Relaxed structures: Sc2PbZrO6

One point defect at a time was put into Sc2PbZrO6: Zr-on-Sc antisite (site 1 of 2); Sc vacancy (site 2 of 2); Zr vacancy. The perfect cell has 70 atoms. Its lattice was held, and the atoms relaxed.

A neutral Zr-on-Sc antisite (site 1 of 2) in Sc2PbZrO6 (R3), 70-atom cell, spin-polarized, relaxed in HSE06:
{"group": "R3", "cell": {"a": 14.711, "c": 14.632}, "sites": [["O", "9b", 0.0046, 0.3728, 0.2821], ["O", "9b", 0.0087, 0.6727, 0.4597], ["O", "9b", 0.0097, 0.1082, 0.6158], ["O", "9b", 0.0428, 0.4701, 0.7914], ["O", "9b", 0.0472, 0.4811, 0.457], ["O", "9b", 0.0535, 0.1861, 0.9499], ["O", "9b", 0.054, 0.478, 0.1249], ["O", "9b", 0.057, 0.9202, 0.2797], ["O", "9b", 0.1009, 0.7249, 0.9511], ["O", "9b", 0.1449, 0.1027, 0.7868], ["O", "9b", 0.1478, 0.802, 0.2832], ["O", "9b", 0.1485, 0.0979, 0.4578], ["O", "9b", 0.1515, 0.0939, 0.134], ["O", "9b", 0.1811, 0.7573, 0.6164], ["Pb", "3a", 0, 0, 0.9731], ["Pb", "9b", 0.0474, 0.8105, 0.6528], ["Pb", "9b", 0.1445, 0.4269, 0.9825], ["Sc", "3a", 0, 0, 0.7235], ["Sc", "9b", 0.0469, 0.8097, 0.8815], ["Sc", "9b", 0.0492, 0.8114, 0.3886], ["Sc", "9b", 0.1412, 0.4277, 0.721], ["Sc", "9b", 0.1425, 0.4292, 0.214], ["Zr", "3a", 0, 0, 0.2014], ["Zr", "3a", 0, 0, 0.5127], ["Zr", "9b", 0.0487, 0.8054, 0.1799], ["Zr", "9b", 0.1429, 0.4284, 0.5121]]}

A neutral Zr-on-Sc antisite (site 1 of 2) in Sc2PbZrO6 (R3), 70-atom cell, spin-polarized, relaxed in PBEsol:
{"group": "R3", "cell": {"a": 14.656, "c": 14.529}, "sites": [["O", "9b", 0.0035, 0.6608, 0.8744], ["O", "9b", 0.0123, 0.5307, 0.0496], ["O", "9b", 0.0404, 0.3385, 0.0505], ["O", "9b", 0.0418, 0.8968, 0.2133], ["O", "9b", 0.0419, 0.6086, 0.3818], ["O", "9b", 0.0515, 0.9024, 0.5427], ["O", "9b", 0.0571, 0.9067, 0.8669], ["O", "9b", 0.0901, 0.8478, 0.0496], ["O", "9b", 0.1079, 0.0088, 0.3833], ["O", "9b", 0.1361, 0.3756, 0.5424], ["O", "9b", 0.1368, 0.0805, 0.7192], ["O", "9b", 0.1444, 0.3878, 0.2092], ["O", "9b", 0.1485, 0.3807, 0.8767], ["O", "9b", 0.1862, 0.0538, 0.0494], ["Pb", "3a", 0, 0, 0.0272], ["Pb", "9b", 0.0507, 0.2398, 0.6839], ["Pb", "9b", 0.1434, 0.7142, 0.0141], ["Sc", "3a", 0, 0, 0.276], ["Sc", "9b", 0.0467, 0.2373, 0.4526], ["Sc", "9b", 0.0469, 0.2391, 0.9453], ["Sc", "9b", 0.1431, 0.7136, 0.7852], ["Sc", "9b", 0.1449, 0.7158, 0.278], ["Zr", "3a", 0, 0, 0.4878], ["Zr", "3a", 0, 0, 0.798], ["Zr", "9b", 0.0479, 0.2383, 0.1554], ["Zr", "9b", 0.1385, 0.7155, 0.4877]]}

A neutral Zr-on-Sc antisite (site 1 of 2) in Sc2PbZrO6 (R3), 70-atom cell, spin-polarized, relaxed in r2SCAN:
{"group": "R3", "cell": {"a": 14.726, "c": 14.617}, "sites": [["O", "9b", 0.0049, 0.3731, 0.2825], ["O", "9b", 0.0093, 0.6729, 0.4593], ["O", "9b", 0.0094, 0.1082, 0.6163], ["O", "9b", 0.0424, 0.4695, 0.7911], ["O", "9b", 0.0473, 0.4815, 0.4568], ["O", "9b", 0.0536, 0.1859, 0.9504], ["O", "9b", 0.0544, 0.478, 0.1245], ["O", "9b", 0.0568, 0.9199, 0.2802], ["O", "9b", 0.1005, 0.725, 0.9514], ["O", "9b", 0.1449, 0.103, 0.7867], ["O", "9b", 0.1481, 0.8021, 0.2835], ["O", "9b", 0.149, 0.0979, 0.4575], ["O", "9b", 0.1515, 0.0938, 0.1335], ["O", "9b", 0.1809, 0.7571, 0.6168], ["Pb", "3a", 0, 0, 0.9733], ["Pb", "9b", 0.0473, 0.8103, 0.6527], ["Pb", "9b", 0.1444, 0.427, 0.9827], ["Sc", "3a", 0, 0, 0.7237], ["Sc", "9b", 0.0469, 0.8098, 0.8817], ["Sc", "9b", 0.0492, 0.8116, 0.3885], ["Sc", "9b", 0.141, 0.4274, 0.7212], ["Sc", "9b", 0.1426, 0.4293, 0.2142], ["Zr", "3a", 0, 0, 0.2015], ["Zr", "3a", 0, 0, 0.5122], ["Zr", "9b", 0.0488, 0.8051, 0.1791], ["Zr", "9b", 0.1429, 0.4284, 0.5115]]}

A neutral Sc vacancy (site 2 of 2) in Sc2PbZrO6 (R3), 70-atom cell, spin-polarized, relaxed in HSE06:
69
Lattice="8.3404 -1.6051 -4.8772 5.5603 6.4205 4.8772 2.7801 -8.0256 4.8772" pbc="T T T"
O 9.161 -3.139 -3.065
O 6.516 -1.548 -3.024
O 9.294 -0.057 -3.024
Sc 8.344 -1.563 -1.744
O 7.133 -2.943 -0.76
O 10.027 -2.075 -0.754
O 10.53 -4.671 -0.723
O 4.554 -2.174 -0.739
O 7.863 0.198 -0.724
O 9.811 1.925 -0.73
O 12.803 2.736 -0.744
Pb 11.198 -0.018 -0.26
Pb 5.533 -0.016 -0.202
Pb 8.32 -4.718 -0.131
Sc 8.329 -8.026 0.833
Sc 5.479 -3.263 0.833
Sc 11.141 -3.2 0.813
Sc 8.37 1.565 0.844
Sc 13.934 1.622 0.787
O 9.206 -3.395 1.639
O 6.612 -4.827 1.73
O 6.392 -1.628 1.739
O 12.006 -1.499 1.749
O 6.468 1.519 1.746
O 12.061 -4.766 1.832
O 3.73 0.069 1.793
O 12.078 1.515 1.785
O 9.26 3.254 1.756
O 9.207 -6.451 1.897
O 3.705 -3.226 1.913
O 9.308 0.064 1.921
Zr 5.52 -6.406 2.613
Zr 11.169 -6.406 2.619
Zr 2.755 -1.557 2.615
Zr 13.891 -1.545 2.602
Zr 5.588 3.213 2.611
Zr 11.128 3.161 2.608
Zr 8.304 -1.676 2.681
Sc 8.345 -4.857 3.094
Sc 5.536 -0.011 3.052
Sc 11.148 0.007 3.072
Sc 2.825 -4.804 3.199
Sc 13.819 -4.776 3.225
Sc 8.372 4.746 3.207
O 10.126 -1.552 3.9
O 7.955 -3.171 3.971
O 7.199 -0.57 3.995
O 5.2 -7.906 4.089
O 7.047 -6.017 4.121
O 10.201 -5.033 4.144
O 15.321 -1.334 4.146
O 4.207 -1.21 4.112
O 5.204 1.738 4.084
O 10.708 1.7 4.099
O 4.493 -5.336 4.183
O 13.006 -3.047 4.248
O 12.913 -0.335 4.15
O 6.99 3.659 4.156
Pb 8.303 1.276 4.806
Pb 10.945 -3.152 4.946
Pb 5.887 -2.934 4.878
Sc 5.574 -6.326 5.658
O 9.634 -3.437 6.591
O 11.95 -1.742 6.577
O 6.425 -4.755 6.732
O 9.295 0.339 6.694
O 6.563 1.649 6.682
O 6.214 -1.687 6.881
Pb 8.412 -1.635 9.515

A neutral Sc vacancy (site 2 of 2) in Sc2PbZrO6 (R3), 70-atom cell, spin-polarized, relaxed in PBEsol:
69
Lattice="8.3093 -1.5991 -4.843 5.5395 6.3965 4.843 2.7698 -7.9956 4.843" pbc="T T T"
O 9.116 -3.128 -3.036
O 6.505 -1.539 -3.022
O 9.257 -0.072 -3.011
Sc 8.309 -1.56 -1.724
O 2.418 0.122 -0.758
O 10.532 -4.654 -0.712
O 7.078 -2.896 -0.749
O 4.521 -2.17 -0.734
O 9.98 -2.077 -0.733
O 7.838 0.193 -0.719
O 9.773 1.925 -0.721
O 12.745 2.707 -0.72
Pb 11.156 -0.015 -0.26
Pb 5.502 -0.014 -0.202
Pb 8.29 -4.716 -0.14
Sc 8.304 -7.989 0.823
Sc 5.466 -3.25 0.826
Sc 11.096 -3.182 0.814
Sc 8.331 1.554 0.835
Sc 13.879 1.61 0.796
Sc 2.782 1.683 0.786
O 9.173 -3.378 1.64
O 6.591 -4.804 1.718
O 6.363 -1.614 1.726
O 11.962 -1.485 1.718
O 6.439 1.508 1.728
O 9.207 3.267 1.723
O 12.034 -4.743 1.808
O 3.727 0.068 1.777
O 12.028 1.503 1.768
O 9.167 -6.417 1.867
O 3.688 -3.227 1.876
O 9.276 0.073 1.901
Zr 5.499 -6.38 2.586
Zr 11.128 -6.38 2.583
Zr 2.745 -1.56 2.588
Zr 13.843 -1.553 2.567
Zr 5.559 3.202 2.592
Zr 11.087 3.158 2.573
Zr 8.276 -1.663 2.665
Sc 5.524 -0.015 3.038
Sc 11.108 0.009 3.049
Sc 8.313 -4.831 3.078
Sc 2.81 -4.792 3.169
Sc 13.781 -4.761 3.194
Sc 8.331 4.742 3.191
O 10.08 -1.529 3.874
O 7.94 -3.154 3.975
O 7.177 -0.566 3.988
O 7.02 -5.981 4.107
O 10.145 -5.051 4.112
O 15.277 -1.32 4.121
O 4.198 -1.204 4.089
O 12.843 -0.368 4.125
O 5.197 1.72 4.077
O 10.674 1.697 4.076
O 6.975 3.639 4.144
O 4.472 -5.304 4.163
O 13.009 -3.038 4.196
Pb 8.271 1.316 4.749
Pb 5.827 -2.96 4.822
Pb 10.918 -3.154 4.912
O 11.916 -1.737 6.546
O 9.563 -3.404 6.569
O 9.254 0.327 6.636
O 6.548 1.655 6.64
O 6.381 -4.738 6.691
O 6.221 -1.695 6.808
Pb 8.374 -1.629 9.458

A neutral Zr vacancy in Sc2PbZrO6 (R3), 70-atom cell, relaxed in HSE06:
69
Lattice="8.3404 -1.6051 -4.8772 5.5603 6.4205 4.8772 2.7801 -8.0256 4.8772" pbc="T T T"
O 9.263 -3.148 -3.06
O 6.556 -1.608 -3.129
O 9.239 -0.02 -3.119
Sc 8.382 -1.59 -1.754
O 10.684 -4.684 -0.792
O 7.02 -2.745 -0.791
O 4.431 -2.22 -0.806
O 7.925 0.204 -0.775
O 9.771 2.003 -0.819
O 12.797 2.679 -0.762
O 10.121 -2.115 -0.743
Pb 8.311 -4.743 -0.195
Pb 5.606 -0.112 -0.206
Pb 11.136 0.04 -0.144
Sc 8.361 -8.01 0.813
Sc 5.526 -3.18 0.823
Sc 11.017 -3.227 0.812
Sc 2.833 1.582 0.826
Sc 8.398 1.584 0.808
Sc 13.943 1.601 0.799
O 12.273 -4.843 1.628
O 9.182 3.449 1.641
O 9.404 -3.754 1.718
O 5.955 -1.462 1.659
O 6.57 -4.721 1.822
O 3.631 -3.34 1.768
O 11.941 -1.562 1.757
O 9.66 0.512 1.797
O 6.557 1.533 1.806
O 12.224 1.571 1.852
O 9.159 -6.531 1.953
O 3.671 0.143 1.965
Zr 5.62 -6.373 2.603
Zr 11.099 -6.403 2.577
Zr 2.832 -1.625 2.603
Zr 13.837 -1.56 2.582
Zr 11.149 3.134 2.605
Zr 5.572 3.175 2.608
Sc 2.743 -4.808 3.097
Sc 5.771 -0.088 3.133
Sc 13.888 -4.828 3.183
Sc 8.268 -4.625 3.157
Sc 11.037 -0.119 3.166
Sc 8.333 4.876 3.171
O 5.139 -7.795 4.128
O 7.032 -6.02 4.115
O 4.588 -5.03 4.136
O 10.153 -4.983 4.147
O 13.132 -3.133 4.146
O 15.345 -1.336 4.108
O 12.854 -0.553 4.098
O 5.236 1.748 4.096
O 10.788 1.674 4.141
O 7.001 3.695 4.095
O 4.482 -1.505 4.165
O 10.058 -1.588 4.311
O 7.316 -0.376 4.338
O 7.456 -3.172 4.387
Pb 8.36 1.657 4.602
Pb 5.472 -3.239 4.928
Pb 11.13 -3.244 4.947
Sc 8.297 -1.573 5.531
O 6.387 -4.715 6.642
O 9.446 -3.232 6.583
O 12.01 -1.689 6.636
O 6.4 -1.735 6.746
O 6.539 1.642 6.71
O 9.22 0.037 6.775
Pb 8.34 -1.645 9.549

A neutral Zr vacancy in Sc2PbZrO6 (R3), 70-atom cell, relaxed in PBEsol:
69
Lattice="8.3093 -1.5991 -4.843 5.5395 6.3965 4.843 2.7698 -7.9956 4.843" pbc="T T T"
O 6.536 -1.609 -3.112
O 9.198 -0.023 -3.105
O 9.223 -3.134 -3.049
Sc 8.346 -1.583 -1.745
O 10.657 -4.669 -0.783
O 6.994 -2.733 -0.777
O 4.404 -2.228 -0.79
O 7.895 0.199 -0.769
O 9.729 2.002 -0.805
O 10.078 -2.102 -0.742
O 12.737 2.652 -0.74
Pb 8.275 -4.736 -0.209
Pb 5.57 -0.1 -0.222
Pb 11.103 0.046 -0.159
Sc 8.336 -7.983 0.808
Sc 5.516 -3.168 0.821
Sc 10.979 -3.207 0.805
Sc 2.813 1.579 0.822
Sc 8.354 1.574 0.804
Sc 13.894 1.591 0.797
O 12.216 -4.815 1.627
O 9.151 3.422 1.639
O 9.38 -3.746 1.711
O 3.618 -3.34 1.743
O 5.929 -1.459 1.658
O 11.896 -1.549 1.741
O 6.556 -4.704 1.806
O 9.616 0.521 1.799
O 6.514 1.521 1.784
O 12.18 1.534 1.85
O 9.095 -6.504 1.953
O 3.667 0.165 1.962
Zr 11.046 -6.365 2.548
Zr 5.599 -6.35 2.573
Zr 2.829 -1.618 2.572
Zr 13.791 -1.556 2.551
Zr 11.101 3.113 2.577
Zr 5.545 3.167 2.576
Sc 2.735 -4.793 3.077
Sc 8.24 -4.617 3.135
Sc 5.741 -0.076 3.109
Sc 11.001 -0.112 3.142
Sc 8.303 4.852 3.149
Sc 13.836 -4.811 3.165
O 5.129 -7.776 4.106
O 7.008 -6.003 4.1
O 4.565 -5.034 4.103
O 10.098 -4.995 4.122
O 13.119 -3.113 4.113
O 4.45 -1.462 4.139
O 15.294 -1.318 4.087
O 12.807 -0.552 4.08
O 5.211 1.739 4.077
O 10.764 1.662 4.13
O 6.972 3.684 4.075
O 9.996 -1.552 4.261
O 7.275 -0.378 4.315
O 7.476 -3.16 4.352
Pb 8.342 1.663 4.561
Pb 5.466 -3.215 4.88
Pb 11.087 -3.225 4.895
Sc 8.272 -1.554 5.505
O 9.408 -3.215 6.547
O 6.354 -4.696 6.6
O 11.967 -1.693 6.586
O 6.391 -1.734 6.698
O 9.18 0.031 6.724
O 6.528 1.642 6.657
Pb 8.312 -1.645 9.476

A neutral Zr vacancy in Sc2PbZrO6 (R3), 70-atom cell, relaxed in r2SCAN:
69
Lattice="8.3491 -1.6068 -4.8724 5.5661 6.4272 4.8724 2.783 -8.034 4.8724" pbc="T T T"
O 9.269 -3.152 -3.064
O 6.564 -1.613 -3.13
O 9.246 -0.022 -3.117
Sc 8.386 -1.592 -1.752
O 10.703 -4.694 -0.788
O 7.03 -2.751 -0.785
O 4.43 -2.228 -0.798
O 7.933 0.2 -0.775
O 9.78 2.008 -0.814
O 12.803 2.675 -0.751
O 10.126 -2.113 -0.744
Pb 8.316 -4.753 -0.203
Pb 5.607 -0.104 -0.216
Pb 11.151 0.037 -0.157
Sc 8.372 -8.02 0.812
Sc 5.542 -3.182 0.826
Sc 11.03 -3.224 0.812
Sc 2.83 1.586 0.826
Sc 8.398 1.581 0.808
Sc 13.958 1.6 0.8
O 12.278 -4.839 1.634
O 9.19 3.442 1.645
O 9.418 -3.756 1.719
O 5.964 -1.463 1.663
O 6.584 -4.727 1.817
O 3.638 -3.351 1.759
O 11.955 -1.558 1.752
O 9.665 0.517 1.803
O 6.551 1.531 1.798
O 12.238 1.552 1.859
O 9.15 -6.534 1.957
O 3.682 0.157 1.969
Zr 5.626 -6.38 2.591
Zr 11.103 -6.401 2.566
Zr 2.839 -1.627 2.591
Zr 13.856 -1.562 2.569
Zr 11.156 3.131 2.595
Zr 5.574 3.18 2.595
Sc 2.749 -4.815 3.096
Sc 5.772 -0.083 3.129
Sc 13.902 -4.832 3.184
Sc 8.28 -4.634 3.154
Sc 11.049 -0.115 3.162
Sc 8.343 4.876 3.171
O 5.152 -7.812 4.128
O 7.042 -6.03 4.12
O 4.588 -5.048 4.133
O 10.15 -5.009 4.15
O 13.165 -3.133 4.142
O 15.367 -1.326 4.11
O 12.867 -0.554 4.099
O 5.233 1.748 4.097
O 10.81 1.672 4.149
O 7.009 3.697 4.096
O 4.477 -1.481 4.166
O 10.056 -1.57 4.297
O 7.309 -0.376 4.344
O 7.494 -3.177 4.381
Pb 8.38 1.661 4.59
Pb 5.488 -3.234 4.914
Pb 11.137 -3.244 4.931
Sc 8.309 -1.567 5.531
O 6.385 -4.719 6.639
O 9.453 -3.228 6.584
O 12.023 -1.699 6.627
O 6.417 -1.742 6.735
O 6.555 1.649 6.7
O 9.226 0.031 6.764
Pb 8.35 -1.647 9.531
